Relaxed structures: Sb2S3

In Sb2S3, a fraction x of the S atoms was replaced by Se. Every composition used one cell of 10 atoms with 6 of these sites, and the atoms and the lattice relaxed.

Sb2S3 (C2/m), relaxed in PBE+D3(BJ) (VASP):
{"group": "C2/m", "cell": {"a": 6.72, "b": 3.879, "c": 9.334, "beta": 103.88}, "sites": [["S", "2a", 0, 0, 0], ["S", "4i", 0.2145, 0, 0.643], ["Sb", "4i", 0.1007, 0.5, 0.8021]]}

Sb4SeS5 (Cm), relaxed in PBE+D3(BJ) (VASP):
{"group": "Cm", "cell": {"a": 18.384, "b": 3.903, "c": 6.759, "beta": 97.12}, "sites": [["S", "2a", 0.0011, 0.5, 0.4985], ["S", "2a", 0.0017, 0, 0.0022], ["S", "2a", 0.1769, 0, 0.393], ["S", "2a", 0.1771, 0.5, 0.8927], ["S", "2a", 0.325, 0, 0.106], ["Sb", "2a", 0.0978, 0.5, 0.1999], ["Sb", "2a", 0.0992, 0, 0.6997], ["Sb", "2a", 0.4023, 0, 0.8036], ["Sb", "2a", 0.4044, 0.5, 0.2984], ["Se", "2a", 0.3145, 0.5, 0.6058]]}

Sb2Se3 (C2/m), relaxed in PBE+D3(BJ) (VASP):
{"group": "C2/m", "cell": {"a": 6.971, "b": 4.024, "c": 9.64, "beta": 103.95}, "sites": [["Sb", "4i", 0.1004, 0.5, 0.8011], ["Se", "2a", 0, 0, 0], ["Se", "4i", 0.2114, 0, 0.634]]}
